Relaxed structures: HfSiC2

In HfSiC2, every Hf atom was replaced by Ti, Zr or Nb. Each began in the structure of HfSiC2, and the atoms and the lattice relaxed within its symmetry.

TiSiC2 (R3m), held on the lattice of HfSiC2, relaxed in PBE (Quantum ESPRESSO) (doubtful):
{"group": "R3m", "cell": {"a": 3.311, "c": 16.799}, "sites": [["C", "3a", 0, 0, 0.5054], ["C", "3a", 0, 0, 0.9941], ["Si", "3a", 0, 0, 0.8756], ["Ti", "3a", 0, 0, 0.375]]}
